Relaxed structures: WMoS2Se2

In WMoS2Se2, every Mo atom was replaced by V, Nb or Sn. Each began in the structure of WMoS2Se2, and the atoms and the lattice relaxed within its symmetry.

WVS2Se2 (P-6m2), held on the lattice of WMoS2Se2, spin-polarized, relaxed in PBE+D3(BJ) (VASP):
{"group": "P-6m2", "cell": {"a": 3.212, "c": 12.461}, "sites": [["S", "2i", "2/3", "1/3", 0.1249], ["Se", "2h", "1/3", "2/3", 0.3698], ["V", "1f", "2/3", "1/3", 0.5], ["W", "1c", "1/3", "2/3", 0]]}
